V3FeCo2C (Fd-3m)

The starting structure is that of Mo3Fe3C (Fd-3m), with Mo replaced by V, and the Fe on one of its sites replaced by Co.

Method
VASP relaxed the atoms and the lattice in PBE, with PBE PAW potentials (C, V_pv, Fe_pv, Co), a 520 eV cutoff, Gaussian smearing of 0.1 eV and 4×4×4 k-points along the computed cell's own vectors. The spins are collinear and spin–orbit coupling is left out, so no moment has an orbital part. An atom's moment is the part within a sphere round it, so the atoms' moments needn't add up to the cell's. In a test, such moments on V to Ni lay typically 0.2 to 0.4 μB from measured ordered moments.

Computing times, on virtual CPUs of a shared server
Method | k-points | Work | Runs | Total CPU time
PBE (VASP) | 4×4×4 | 1 cell of 28 atoms, relaxed | 4 | 4.6 h
A total includes any relaxation, mostly from another method's geometry, and further runs for band edges, spin states, other properties or references, whose cells and meshes can differ.

The PBE formation energy is against the pure elements, each relaxed by the same method, and has no fitted corrections. In a test on known compounds, such values lay typically 0.05 eV per atom from measured enthalpies, and over 0.18 in one case of ten. It doesn't show whether the crystal is stable against other compounds.

Structure
The crystal is cubic (Fd-3m). Its 28-atom cell in fractional coordinates:
a, b, c = 7.589, 7.589, 7.589 Å; α, β, γ = 60°, 60°, 60°
C 0.125 0.625 0.625
C 0.625 0.125 0.625
C 0.625 0.625 0.125
C 0.625 0.625 0.625
V 0.3079 0.3079 0.6921
V 0.6921 0.6921 0.3079
V 0.3079 0.6921 0.3079
V 0.6921 0.3079 0.6921
V 0.6921 0.3079 0.3079
V 0.3079 0.6921 0.6921
V 0.9421 0.9421 0.5579
V 0.5579 0.5579 0.9421
V 0.9421 0.5579 0.9421
V 0.5579 0.9421 0.5579
V 0.5579 0.9421 0.9421
V 0.9421 0.5579 0.5579
Fe 0.625 0.125 0.125
Fe 0.125 0.625 0.125
Fe 0.125 0.125 0.625
Fe 0.125 0.125 0.125
Co 0.2456 0.9181 0.9181
Co 0.9181 0.2456 0.9181
Co 0.9181 0.9181 0.2456
Co 0.9181 0.9181 0.9181
Co 0.0044 0.3319 0.3319
Co 0.3319 0.0044 0.3319
Co 0.3319 0.3319 0.0044
Co 0.3319 0.3319 0.3319

Spin moments in μB, in the same order of atoms:
PBE: 0.02 0.02 0.02 0.02 −0.26 −0.26 −0.26 −0.26 −0.26 −0.26 −0.26 −0.26 −0.26 −0.26 −0.26 −0.26 1.53 1.53 1.53 1.53 0.40 0.40 0.40 0.40 0.40 0.40 0.40 0.40

Results
Net spin moment of the 28-atom cell: PBE gives 5.73 μB
Formation energy: PBE gives −0.256 eV/atom
Volume: PBE gives 11.04 Å³ per atom

In PBE the state given has antiparallel spins that don't cancel, and no gap or one of under 0.1 eV. Its spins started with sizes of 2.5 μB on V, 3 μB on Fe and 2.5 μB on Co. The crystal was first relaxed from a start with parallel spins, and two other patterns of signs were then tried at that geometry. Both ended with much the same moments as the first. An order that wasn't tried may lie lower. The relaxation kept the symmetry of the atoms and their starting spins. Any distortions of under 0.02 Å were then averaged out.